Relaxed structures: Ba4TeSI2

In Ba4TeSI2, every Ba atom was replaced by Ca or Sr. Each began in the structure of Ba4TeSI2, and the atoms and the lattice relaxed within its symmetry.

Ba4TeSI2 (P2/m), relaxed in PBEsol (our DFT code):
{"group": "P2/m", "cell": {"a": 8.224, "b": 4.696, "c": 8.381, "beta": 108.7}, "sites": [["Ba", "2m", 0.2797, 0, 0.7871], ["Ba", "2n", 0.2602, 0.5, 0.2249], ["I", "1f", 0, 0.5, 0.5], ["I", "1g", 0.5, 0, 0.5], ["S", "1e", 0.5, 0.5, 0], ["Te", "1a", 0, 0, 0]]}

Ba4TeSI2 (P2/m), relaxed in r2SCAN+SOC (our DFT code):
{"group": "P2/m", "cell": {"a": 8.366, "b": 4.789, "c": 8.554, "beta": 108.72}, "sites": [["Ba", "2m", 0.2808, 0, 0.7895], ["Ba", "2n", 0.2597, 0.5, 0.2225], ["I", "1f", 0, 0.5, 0.5], ["I", "1g", 0.5, 0, 0.5], ["S", "1e", 0.5, 0.5, 0], ["Te", "1a", 0, 0, 0]]}

Ba4TeSI2 (P2/m), relaxed in HSE06 (our DFT code):
{"group": "P2/m", "cell": {"a": 8.335, "b": 4.779, "c": 8.558, "beta": 108.68}, "sites": [["Ba", "2m", 0.2822, 0, 0.7918], ["Ba", "2n", 0.2598, 0.5, 0.2208], ["I", "1f", 0, 0.5, 0.5], ["I", "1g", 0.5, 0, 0.5], ["S", "1e", 0.5, 0.5, 0], ["Te", "1a", 0, 0, 0]]}

Ba4TeSI2 (P2/m), relaxed in optB88-vdW (CP2K):
{"group": "P2/m", "cell": {"a": 8.279, "b": 4.744, "c": 8.816, "beta": 108.0}, "sites": [["Ba", "2m", 0.2831, 0, 0.794], ["Ba", "2n", 0.259, 0.5, 0.2164], ["I", "1f", 0, 0.5, 0.5], ["I", "1g", 0.5, 0, 0.5], ["S", "1e", 0.5, 0.5, 0], ["Te", "1a", 0, 0, 0]]}

Ca4TeSI2 (P2/m), relaxed in PBEsol (our DFT code):
{"group": "P2/m", "cell": {"a": 7.481, "b": 4.262, "c": 7.613, "beta": 108.7}, "sites": [["Ca", "2m", 0.2891, 0, 0.7986], ["Ca", "2n", 0.2647, 0.5, 0.215], ["I", "1f", 0, 0.5, 0.5], ["I", "1g", 0.5, 0, 0.5], ["S", "1e", 0.5, 0.5, 0], ["Te", "1a", 0, 0, 0]]}

Ca4TeSI2 (P2/m), relaxed in r2SCAN+SOC (our DFT code):
{"group": "P2/m", "cell": {"a": 7.582, "b": 4.328, "c": 7.759, "beta": 108.68}, "sites": [["Ca", "2m", 0.2914, 0, 0.8029], ["Ca", "2n", 0.2643, 0.5, 0.211], ["I", "1f", 0, 0.5, 0.5], ["I", "1g", 0.5, 0, 0.5], ["S", "1e", 0.5, 0.5, 0], ["Te", "1a", 0, 0, 0]]}

Ca4TeSI2 (P2/m), relaxed in HSE06 (our DFT code):
{"group": "P2/m", "cell": {"a": 7.589, "b": 4.323, "c": 7.793, "beta": 108.58}, "sites": [["Ca", "2m", 0.2925, 0, 0.8047], ["Ca", "2n", 0.2647, 0.5, 0.21], ["I", "1f", 0, 0.5, 0.5], ["I", "1g", 0.5, 0, 0.5], ["S", "1e", 0.5, 0.5, 0], ["Te", "1a", 0, 0, 0]]}

Ca4TeSI2 (P2/m), relaxed in optB88-vdW (CP2K):
{"group": "P2/m", "cell": {"a": 7.558, "b": 4.333, "c": 7.917, "beta": 108.58}, "sites": [["Ca", "2m", 0.2924, 0, 0.806], ["Ca", "2n", 0.2641, 0.5, 0.2064], ["I", "1f", 0, 0.5, 0.5], ["I", "1g", 0.5, 0, 0.5], ["S", "1e", 0.5, 0.5, 0], ["Te", "1a", 0, 0, 0]]}

Sr4TeSI2 (P2/m), relaxed in PBEsol (our DFT code):
{"group": "P2/m", "cell": {"a": 7.856, "b": 4.476, "c": 7.946, "beta": 108.8}, "sites": [["I", "1f", 0, 0.5, 0.5], ["I", "1g", 0.5, 0, 0.5], ["S", "1e", 0.5, 0.5, 0], ["Sr", "2m", 0.2834, 0, 0.7912], ["Sr", "2n", 0.2627, 0.5, 0.2219], ["Te", "1a", 0, 0, 0]]}

Sr4TeSI2 (P2/m), relaxed in r2SCAN+SOC (our DFT code):
{"group": "P2/m", "cell": {"a": 7.968, "b": 4.549, "c": 8.096, "beta": 108.75}, "sites": [["I", "1f", 0, 0.5, 0.5], ["I", "1g", 0.5, 0, 0.5], ["S", "1e", 0.5, 0.5, 0], ["Sr", "2m", 0.2855, 0, 0.7946], ["Sr", "2n", 0.2624, 0.5, 0.2189], ["Te", "1a", 0, 0, 0]]}

Sr4TeSI2 (P2/m), relaxed in HSE06 (our DFT code):
{"group": "P2/m", "cell": {"a": 7.966, "b": 4.54, "c": 8.112, "beta": 108.64}, "sites": [["I", "1f", 0, 0.5, 0.5], ["I", "1g", 0.5, 0, 0.5], ["S", "1e", 0.5, 0.5, 0], ["Sr", "2m", 0.2864, 0, 0.7963], ["Sr", "2n", 0.2625, 0.5, 0.2178], ["Te", "1a", 0, 0, 0]]}

Sr4TeSI2 (P2/m), relaxed in optB88-vdW (CP2K):
{"group": "P2/m", "cell": {"a": 7.864, "b": 4.492, "c": 8.559, "beta": 107.65}, "sites": [["I", "1f", 0, 0.5, 0.5], ["I", "1g", 0.5, 0, 0.5], ["S", "1e", 0.5, 0.5, 0], ["Sr", "2m", 0.2879, 0, 0.7993], ["Sr", "2n", 0.2626, 0.5, 0.2122], ["Te", "1a", 0, 0, 0]]}

Ca4TeSI2 (P2/m), held on the lattice of Ba4TeSI2, relaxed in r2SCAN (our DFT code):
{"group": "P2/m", "cell": {"a": 8.365, "b": 4.788, "c": 8.555, "beta": 108.71}, "sites": [["Ca", "2m", 0.3104, 0, 0.8276], ["Ca", "2n", 0.2669, 0.5, 0.1833], ["I", "1f", 0, 0.5, 0.5], ["I", "1g", 0.5, 0, 0.5], ["S", "1e", 0.5, 0.5, 0], ["Te", "1a", 0, 0, 0]]}

Ca4TeSI2 (P2/m), held on the lattice of Ba4TeSI2, relaxed in PBEsol (our DFT code):
{"group": "P2/m", "cell": {"a": 8.224, "b": 4.696, "c": 8.382, "beta": 108.71}, "sites": [["Ca", "2m", 0.3038, 0, 0.8222], ["Ca", "2n", 0.2645, 0.5, 0.1869], ["I", "1f", 0, 0.5, 0.5], ["I", "1g", 0.5, 0, 0.5], ["S", "1e", 0.5, 0.5, 0], ["Te", "1a", 0, 0, 0]]}

Ca4TeSI2 (P2/m), held on the lattice of Ba4TeSI2, relaxed in r2SCAN+SOC (our DFT code):
{"group": "P2/m", "cell": {"a": 8.366, "b": 4.789, "c": 8.554, "beta": 108.72}, "sites": [["Ca", "2m", 0.3101, 0, 0.8275], ["Ca", "2n", 0.2668, 0.5, 0.1831], ["I", "1f", 0, 0.5, 0.5], ["I", "1g", 0.5, 0, 0.5], ["S", "1e", 0.5, 0.5, 0], ["Te", "1a", 0, 0, 0]]}

Ca4TeSI2 (P2/m), held on the lattice of Ba4TeSI2, relaxed in HSE06 (our DFT code):
{"group": "P2/m", "cell": {"a": 8.335, "b": 4.778, "c": 8.559, "beta": 108.68}, "sites": [["Ca", "2m", 0.3111, 0, 0.8273], ["Ca", "2n", 0.2694, 0.5, 0.1848], ["I", "1f", 0, 0.5, 0.5], ["I", "1g", 0.5, 0, 0.5], ["S", "1e", 0.5, 0.5, 0], ["Te", "1a", 0, 0, 0]]}

Ca4TeSI2 (P2/m), held on the lattice of Ba4TeSI2, relaxed in optB88-vdW (CP2K):
{"group": "P2/m", "cell": {"a": 8.279, "b": 4.744, "c": 8.815, "beta": 108.0}, "sites": [["Ca", "2m", 0.3049, 0, 0.8247], ["Ca", "2n", 0.2659, 0.5, 0.1896], ["I", "1f", 0, 0.5, 0.5], ["I", "1g", 0.5, 0, 0.5], ["S", "1e", 0.5, 0.5, 0], ["Te", "1a", 0, 0, 0]]}
